Crystal record: PoCl2 (Fm-3m)

PoCl2 was derived from PoCl2 (Pmmm) by relaxing it anew from the fluorite structure.

Structure relaxed by r2SCAN in our DFT code. Relaxed separately: the hybrid HSE06 (our DFT code) and PBEsol (our DFT code).

Computing times, on virtual CPUs of a shared AMD EPYC server
Method | k-points | One run
r2SCAN (our DFT code) | 10×10×10 | 22 s on 1 CPU
r2SCAN (VASP) | 10×10×10 | not given
PBEsol (our DFT code) | 10×10×10 | 14 s on 1 CPU
MS1 (VASP) | 10×10×10 | not given
r2SCAN+SOC (VASP) | 10×10×10 | not given
HISS (our DFT code) | 8×8×8 | 42 s on 6 CPUs
HSE06 (our DFT code) | 8×8×8 | 38 s on 6 CPUs
RPA@r2SCAN (VASP) | n/a | not given
One run is the wall time to compute the 3-atom cell from scratch, at fixed geometry with those k-points, plus any analysis of its bands, orbitals and charges, which differs between methods. The RPA's time for a cell covers about twenty starts of its program, on the primitive cell and several k-meshes, which count as one run.

Spin-orbit coupling splits the 6p bands of Po by 2 eV or more, so the gaps, masses and densities of states of a method without it are rough. The Fermi velocity is from interpolated bands, which at times puts it 10 to 20% too low. HSE06 tends to make a metal's bands too wide and its moments too large, so a GGA is often nearer to measurement. The density of states is a broadened average over interpolated bands, and can be 20% or more from the value at the Fermi level itself.

Property | Method and value
Formation energy (eV/atom) | r2SCAN gives −0.097, HSE06 gives 0.112, PBEsol gives −0.138
Volume per atom (Å³) | r2SCAN gives 28.92, HSE06 gives 28.33, PBEsol gives 27.68
Density of states at E_F (states/eV per atom) | r2SCAN gives 1.09, HSE06 gives 0.92, PBEsol gives 1.01
Mean Fermi velocity (10⁵ m/s) | r2SCAN gives 4.4, HSE06 gives 5.2, PBEsol gives 4.7

It has no band gap in r2SCAN, and the states at the Fermi level are mainly Po p and Cl p. It has none in HISS or HSE06 either. r2SCAN+SOC in the program VASP disagrees on the band gap, giving 0.80 eV. PBEsol+SOC in the program VASP disagrees on the band gap, giving 0.75 eV.

At 0 K, r2SCAN finds a vibration that is very soft or unstable. In r2SCAN another structure, of space group P4/mmm, lies 193 meV/atom lower. The RPA's numerical error is about 5 meV per atom in a crystal with a clear gap and 15 in one without, or at times three times that, so it doesn't resolve smaller differences. In RPA@r2SCAN (VASP), at the r2SCAN geometry, this crystal's formation energy from the elements is −0.032 eV/atom, and another structure, of space group P4/mmm, lies 174 meV/atom lower.

data_PoCl2
_symmetry_space_group_name_H-M 'Fm-3m'
_symmetry_Int_Tables_number 225
_cell_length_a 7.028
_cell_length_b 7.028
_cell_length_c 7.028
_cell_angle_alpha 90
_cell_angle_beta 90
_cell_angle_gamma 90
loop_
_atom_site_label
_atom_site_fract_x
_atom_site_fract_y
_atom_site_fract_z
Po1 0 0 0
Cl1 0.25 0.25 0.25